Relaxed structures: TlF

Hydrostatic pressure was applied to TlF. The atoms and the lattice relaxed at each pressure.

TlF (P4/nmm), relaxed in r2SCAN+rVV10 (our DFT code):
{"group": "P4/nmm", "origin": 2, "cell": {"a": 3.643, "c": 6.131}, "sites": [["F", "2c", 0.25, 0.25, 0.3656], ["Tl", "2c", 0.25, 0.25, 0.7605]]}

TlF (P4/nmm), relaxed in rVV10 (our DFT code):
{"group": "P4/nmm", "origin": 2, "cell": {"a": 3.757, "c": 6.094}, "sites": [["F", "2c", 0.25, 0.25, 0.3508], ["Tl", "2c", 0.25, 0.25, 0.7598]]}

TlF (P4/nmm), relaxed in LDA (VASP):
{"group": "P4/nmm", "origin": 2, "cell": {"a": 3.564, "c": 5.956}, "sites": [["F", "2c", 0.25, 0.25, 0.3627], ["Tl", "2c", 0.25, 0.25, 0.767]]}

TlF (P4/nmm), relaxed in vdW-DF3-opt2 (Quantum ESPRESSO):
{"group": "P4/nmm", "origin": 2, "cell": {"a": 3.732, "c": 6.118}, "sites": [["F", "2c", 0.25, 0.25, 0.3546], ["Tl", "2c", 0.25, 0.25, 0.7573]]}

TlF (P4/nmm), relaxed in r2SCAN+rVV10+SOC (our DFT code):
{"group": "P4/nmm", "origin": 2, "cell": {"a": 3.63, "c": 6.125}, "sites": [["F", "2c", 0.25, 0.25, 0.3678], ["Tl", "2c", 0.25, 0.25, 0.7612]]}

TlF (P4/nmm), at 0.5 GPa, relaxed in r2SCAN+rVV10 (our DFT code):
{"group": "P4/nmm", "origin": 2, "cell": {"a": 3.625, "c": 6.072}, "sites": [["F", "2c", 0.25, 0.25, 0.3652], ["Tl", "2c", 0.25, 0.25, 0.7636]]}

TlF (P4/nmm), at 0.5 GPa, relaxed in rVV10 (our DFT code):
{"group": "P4/nmm", "origin": 2, "cell": {"a": 3.737, "c": 6.04}, "sites": [["F", "2c", 0.25, 0.25, 0.3507], ["Tl", "2c", 0.25, 0.25, 0.7628]]}

TlF (P4/nmm), at 0.5 GPa, relaxed in LDA (VASP):
{"group": "P4/nmm", "origin": 2, "cell": {"a": 3.549, "c": 5.913}, "sites": [["F", "2c", 0.25, 0.25, 0.3625], ["Tl", "2c", 0.25, 0.25, 0.7695]]}

TlF (P4/nmm), at 0.5 GPa, relaxed in vdW-DF3-opt2 (Quantum ESPRESSO):
{"group": "P4/nmm", "origin": 2, "cell": {"a": 3.71, "c": 6.047}, "sites": [["F", "2c", 0.25, 0.25, 0.3542], ["Tl", "2c", 0.25, 0.25, 0.7612]]}

TlF (P4/nmm), at 1 GPa, relaxed in r2SCAN+rVV10 (our DFT code):
{"group": "P4/nmm", "origin": 2, "cell": {"a": 3.609, "c": 6.027}, "sites": [["F", "2c", 0.25, 0.25, 0.365], ["Tl", "2c", 0.25, 0.25, 0.7662]]}

TlF (P4/nmm), at 1 GPa, relaxed in rVV10 (our DFT code):
{"group": "P4/nmm", "origin": 2, "cell": {"a": 3.718, "c": 5.997}, "sites": [["F", "2c", 0.25, 0.25, 0.3509], ["Tl", "2c", 0.25, 0.25, 0.7654]]}

TlF (P4/nmm), at 1 GPa, relaxed in LDA (VASP):
{"group": "P4/nmm", "origin": 2, "cell": {"a": 3.535, "c": 5.877}, "sites": [["F", "2c", 0.25, 0.25, 0.3626], ["Tl", "2c", 0.25, 0.25, 0.7717]]}

TlF (P4/nmm), at 1 GPa, relaxed in vdW-DF3-opt2 (Quantum ESPRESSO):
{"group": "P4/nmm", "origin": 2, "cell": {"a": 3.689, "c": 5.994}, "sites": [["F", "2c", 0.25, 0.25, 0.3541], ["Tl", "2c", 0.25, 0.25, 0.7643]]}

TlF (P4/nmm), at 1.5 GPa, relaxed in r2SCAN+rVV10 (our DFT code):
{"group": "P4/nmm", "origin": 2, "cell": {"a": 3.593, "c": 5.989}, "sites": [["F", "2c", 0.25, 0.25, 0.365], ["Tl", "2c", 0.25, 0.25, 0.7684]]}

TlF (P4/nmm), at 1.5 GPa, relaxed in rVV10 (our DFT code):
{"group": "P4/nmm", "origin": 2, "cell": {"a": 3.701, "c": 5.962}, "sites": [["F", "2c", 0.25, 0.25, 0.3513], ["Tl", "2c", 0.25, 0.25, 0.7675]]}

TlF (P4/nmm), at 1.5 GPa, relaxed in LDA (VASP):
{"group": "P4/nmm", "origin": 2, "cell": {"a": 3.521, "c": 5.847}, "sites": [["F", "2c", 0.25, 0.25, 0.3628], ["Tl", "2c", 0.25, 0.25, 0.7736]]}

TlF (P4/nmm), at 1.5 GPa, relaxed in vdW-DF3-opt2 (Quantum ESPRESSO):
{"group": "P4/nmm", "origin": 2, "cell": {"a": 3.67, "c": 5.953}, "sites": [["F", "2c", 0.25, 0.25, 0.3544], ["Tl", "2c", 0.25, 0.25, 0.7668]]}

TlF (P4/nmm), at 2 GPa, relaxed in r2SCAN+rVV10 (our DFT code):
{"group": "P4/nmm", "origin": 2, "cell": {"a": 3.578, "c": 5.957}, "sites": [["F", "2c", 0.25, 0.25, 0.3651], ["Tl", "2c", 0.25, 0.25, 0.7703]]}

TlF (P4/nmm), at 2 GPa, relaxed in rVV10 (our DFT code):
{"group": "P4/nmm", "origin": 2, "cell": {"a": 3.683, "c": 5.933}, "sites": [["F", "2c", 0.25, 0.25, 0.3518], ["Tl", "2c", 0.25, 0.25, 0.7695]]}

TlF (P4/nmm), at 2 GPa, relaxed in LDA (VASP):
{"group": "P4/nmm", "origin": 2, "cell": {"a": 3.508, "c": 5.822}, "sites": [["F", "2c", 0.25, 0.25, 0.3631], ["Tl", "2c", 0.25, 0.25, 0.7752]]}

TlF (P4/nmm), at 2 GPa, relaxed in vdW-DF3-opt2 (Quantum ESPRESSO):
{"group": "P4/nmm", "origin": 2, "cell": {"a": 3.651, "c": 5.918}, "sites": [["F", "2c", 0.25, 0.25, 0.3548], ["Tl", "2c", 0.25, 0.25, 0.7691]]}

TlF (P4/nmm), at 2 GPa, relaxed in r2SCAN+rVV10+SOC (our DFT code):
{"group": "P4/nmm", "origin": 2, "cell": {"a": 3.566, "c": 5.955}, "sites": [["F", "2c", 0.25, 0.25, 0.3671], ["Tl", "2c", 0.25, 0.25, 0.7708]]}
